Computed properties of MgGe2O5 (P-1)

MgGe2O5 was derived from CaGe2O5 (P-1) by replacing Ca by Mg.

Structure relaxed by r2SCAN in the program VASP. Also run on that structure: the hybrid HSE06@PBE (GPAW). Relaxed separately: PBEsol (VASP).

Computing times, on virtual CPUs of a shared server
Method | k-points | One run
r2SCAN (VASP) | 6×6×4 | not given
r2SCAN (GPAW) | 6×6×4 | 11 min on 8 CPUs
PBEsol (VASP) | 6×6×4 | not given
mBJ (VASP) | 6×6×4 | not given
HSE06@PBE (GPAW) | 3×3×3 | 6.5 min on 4 CPUs
One run is the wall time to compute the 16-atom cell from scratch, at fixed geometry with those k-points, plus any analysis of its bands, orbitals and charges, which differs between methods.

The crystal is triclinic (P-1). Its primitive cell in extended XYZ format, in Å:
16
Lattice="5.0705 -0.2695 0.0912 -1.7703 5.202 -0.0787 -1.0899 -2.2239 6.2564" pbc="T T T"
O 4.088 -0.562 1.637
O 1.182 -0.209 3.16
O -1.877 3.271 4.632
O 1.028 2.917 3.108
O -0.159 4.201 0.438
O 2.37 -1.493 5.83
O 0.82 1.512 0.772
O -1.284 0.406 4.046
O 3.494 2.302 2.222
O 1.391 1.196 5.497
Mg 2.493 0.685 1.529
Mg -0.282 2.023 4.74
Ge 0.081 2.87 1.603
Ge -0.545 -1.112 3.128
Ge 2.129 -0.162 4.665
Ge 0 0 0

Mg has 6 O at 2.01 to 2.28 Å.

Property | Method and value
Band gap (eV) | r2SCAN gives 3.40, HSE06@PBE gives 4.56, PBEsol gives 2.63
Formation energy (eV/atom) | r2SCAN gives −2.162, PBEsol gives −2.054
Volume per atom (Å³) | r2SCAN gives 10.13, PBEsol gives 10.17
Harmonic-mean electron mass (m_e) | r2SCAN gives 0.334, PBEsol gives 0.312

In r2SCAN the gap is indirect; the valence edge is mainly O p; the conduction edge is mainly Ge s and O s.

At 0 K, the machine-learned potential MACE-MPA-0 finds no imaginary vibration in a supercell of 32 atoms.